Relaxed structures: Y3Si6N11

Biaxial strain was applied to Y3Si6N11 in the (001) plane. Positive strain is tensile. Indices refer to the conventional cell of the ordered crystal (P4bm). The atoms and the rest of the lattice relaxed, so that the only stress is the imposed one.

Y3Si6N11 (P4bm), relaxed in r2SCAN (VASP):
{"group": "P4bm", "cell": {"a": 9.898, "c": 4.849}, "sites": [["N", "2b", 0, 0.5, 0.0761], ["N", "4c", 0.1522, 0.6522, 0.6962], ["N", "8d", 0.079, 0.7764, 0.1782], ["N", "8d", 0.0794, 0.1812, 0.6544], ["Si", "4c", 0.1191, 0.6191, 0.0445], ["Si", "8d", 0.0797, 0.7917, 0.5326], ["Y", "2a", 0, 0, 0.9749], ["Y", "4c", 0.1825, 0.3175, 0.9879]]}

Y3Si6N11 (P4bm), -1.5% biaxial strain in the (001) plane, relaxed in r2SCAN (VASP):
{"group": "P4bm", "cell": {"a": 9.749, "c": 4.873}, "sites": [["N", "2b", 0, 0.5, 0.0879], ["N", "4c", 0.1475, 0.6475, 0.6939], ["N", "8d", 0.078, 0.7777, 0.1774], ["N", "8d", 0.0819, 0.1824, 0.6538], ["Si", "4c", 0.1194, 0.6194, 0.0431], ["Si", "8d", 0.0781, 0.79, 0.531], ["Y", "2a", 0, 0, 0.9728], ["Y", "4c", 0.1811, 0.3189, 0.9923]]}

Y3Si6N11 (P4bm), -1.5% biaxial strain in the (001) plane, relaxed in PBEsol (VASP):
{"group": "P4bm", "cell": {"a": 9.74, "c": 4.871}, "sites": [["N", "2b", 0, 0.5, 0.0923], ["N", "4c", 0.147, 0.647, 0.6931], ["N", "8d", 0.0787, 0.7797, 0.1752], ["N", "8d", 0.082, 0.183, 0.6566], ["Si", "4c", 0.1197, 0.6197, 0.0433], ["Si", "8d", 0.0783, 0.7903, 0.5306], ["Y", "2a", 0, 0, 0.971], ["Y", "4c", 0.1813, 0.3187, 0.9915]]}

Y3Si6N11 (P4bm), +1.5% biaxial strain in the (001) plane, relaxed in r2SCAN (VASP):
{"group": "P4bm", "cell": {"a": 10.046, "c": 4.824}, "sites": [["N", "2b", 0, 0.5, 0.0666], ["N", "4c", 0.1559, 0.6559, 0.6981], ["N", "8d", 0.0775, 0.1798, 0.6548], ["N", "8d", 0.0798, 0.7749, 0.1788], ["Si", "4c", 0.1186, 0.6186, 0.0456], ["Si", "8d", 0.0807, 0.7929, 0.534], ["Y", "2a", 0, 0, 0.9758], ["Y", "4c", 0.1842, 0.3158, 0.9842]]}

Y3Si6N11 (P4bm), +1.5% biaxial strain in the (001) plane, relaxed in PBEsol (VASP):
{"group": "P4bm", "cell": {"a": 10.037, "c": 4.82}, "sites": [["N", "2b", 0, 0.5, 0.0688], ["N", "4c", 0.1562, 0.6562, 0.6977], ["N", "8d", 0.0773, 0.1804, 0.6577], ["N", "8d", 0.0808, 0.7769, 0.1766], ["Si", "4c", 0.1189, 0.6189, 0.046], ["Si", "8d", 0.0812, 0.7935, 0.5338], ["Y", "2a", 0, 0, 0.9745], ["Y", "4c", 0.1847, 0.3153, 0.9827]]}

Y3Si6N11 (P4bm), +3% biaxial strain in the (001) plane, relaxed in r2SCAN (VASP):
{"group": "P4bm", "cell": {"a": 10.195, "c": 4.797}, "sites": [["N", "2b", 0, 0.5, 0.0595], ["N", "4c", 0.1588, 0.6588, 0.6997], ["N", "8d", 0.0762, 0.1783, 0.6551], ["N", "8d", 0.0804, 0.7733, 0.1793], ["Si", "4c", 0.1179, 0.6179, 0.0465], ["Si", "8d", 0.0813, 0.7938, 0.5353], ["Y", "2a", 0, 0, 0.9756], ["Y", "4c", 0.1861, 0.3139, 0.9813]]}

Y3Si6N11 (P4bm), +3% biaxial strain in the (001) plane, relaxed in PBEsol (VASP):
{"group": "P4bm", "cell": {"a": 10.185, "c": 4.792}, "sites": [["N", "2b", 0, 0.5, 0.0613], ["N", "4c", 0.1592, 0.6592, 0.6993], ["N", "8d", 0.0759, 0.1789, 0.658], ["N", "8d", 0.0814, 0.7753, 0.177], ["Si", "4c", 0.1182, 0.6182, 0.0469], ["Si", "8d", 0.0817, 0.7944, 0.5352], ["Y", "2a", 0, 0, 0.9745], ["Y", "4c", 0.1867, 0.3133, 0.9799]]}

Y3Si6N11 (P4bm), +3% biaxial strain in the (001) plane, other dimensions held, relaxed in r2SCAN (VASP):
{"group": "P4bm", "cell": {"a": 10.195, "c": 4.849}, "sites": [["N", "2b", 0, 0.5, 0.0566], ["N", "4c", 0.1594, 0.6594, 0.7018], ["N", "8d", 0.0758, 0.1783, 0.655], ["N", "8d", 0.0807, 0.7732, 0.1814], ["Si", "4c", 0.1182, 0.6182, 0.0467], ["Si", "8d", 0.0816, 0.7939, 0.535], ["Y", "2a", 0, 0, 0.9737], ["Y", "4c", 0.186, 0.314, 0.9778]]}

Y3Si6N11 (P4bm), +3% biaxial strain in the (001) plane, other dimensions held, relaxed in PBEsol (VASP):
{"group": "P4bm", "cell": {"a": 10.185, "c": 4.847}, "sites": [["N", "2b", 0, 0.5, 0.0581], ["N", "4c", 0.1598, 0.6598, 0.7016], ["N", "8d", 0.0756, 0.1789, 0.6579], ["N", "8d", 0.0817, 0.7752, 0.1793], ["Si", "4c", 0.1185, 0.6185, 0.047], ["Si", "8d", 0.0821, 0.7945, 0.5349], ["Y", "2a", 0, 0, 0.9726], ["Y", "4c", 0.1865, 0.3135, 0.9764]]}
